GdLaP10 (P21/m)

The starting structure is that of LaP5 (P21/m), with the La on one of its sites replaced by Gd.

VASP relaxed the atoms and the lattice in PBE+U, with PBE PAW potentials (P, La, Gd), a 520 eV cutoff, Gaussian smearing of 0.1 eV, U = 6 eV on Gd f and 5×3×3 k-points along the computed cell's own vectors. The spins are collinear and spin–orbit coupling is left out, so no moment has an orbital part. An atom's moment is the part within a sphere round it, so the atoms' moments needn't add up to the cell's. In a test, a search of spin orders like the one below ended with antiparallel spins for three in four known antiferromagnets, and with parallel ones for seven in eight ferromagnets.

Computing times, on virtual CPUs of a shared Intel Xeon server
Method | k-points | Work | Runs | Total CPU time
PBE+U (VASP) | 5×3×3 | 1 cell of 24 atoms, relaxed | 8 | 18 h
A total includes any relaxation, mostly from another method's geometry, and further runs for band edges, spin states, other properties or references, whose cells and meshes can differ.

The PBE+U formation energy is against the pure elements, each relaxed by the same method, and has no fitted corrections. In a test on known compounds, such values lay typically 0.05 eV per atom from measured enthalpies, and over 0.18 in one case of ten. It doesn't show whether the crystal is stable against other compounds.

The crystal is monoclinic (P21/m). Its 24-atom cell in extended XYZ format, in Å:
24
Lattice="5.4566 0 0.0683 0 9.5894 0 -2.2598 0 9.8883" pbc="T T T"
P 3.37 5.658 7.976
P -0.173 0.863 1.98
P 3.37 8.726 7.976
P 0.731 0.285 6.343
P 0.731 4.51 6.343
P 2.466 5.08 3.614
P -1.323 3.919 6.771
P 1.872 4.499 1.559
P 1.325 9.294 8.397
P -0.173 3.931 1.98
P 4.52 8.714 3.185
P 1.325 5.09 8.397
P 4.614 7.192 1.58
P 3.457 7.192 6.363
P 2.466 9.304 3.614
P -1.417 2.397 8.377
P 1.872 0.295 1.559
P -1.323 0.876 6.771
P 4.52 5.67 3.185
P -0.26 2.397 3.593
La 1.91 7.192 0.073
La 1.287 2.397 9.884
Gd 0.77 7.192 5.012
Gd 2.427 2.397 4.945

Spin moments in μB, in the same order of atoms:
PBE+U: 0.00 0.00 0.00 −0.02 −0.02 −0.02 −0.01 0.00 0.00 0.00 −0.01 0.00 0.00 −0.02 −0.02 0.00 0.00 −0.01 −0.01 −0.02 0.00 0.00 6.89 6.89

Net spin moment of the 24-atom cell: PBE+U gives 14.01 μB
Formation energy: PBE+U gives −0.571 eV/atom
Volume: PBE+U gives 21.62 Å³ per atom

In PBE+U the state given has parallel spins, and a gap at the computed k-points. Its spins started with sizes of 7 μB on Gd. The crystal was first relaxed from a start with parallel spins, and one other pattern of signs was then tried at that geometry. The first state is the one given. The other had antiparallel spins that cancel, and lay within 1 meV per atom of Gd of it, above or below. So small a difference leaves the true order open. The relaxation kept the symmetry of the atoms and their starting spins. Any distortions of under 0.02 Å were then averaged out.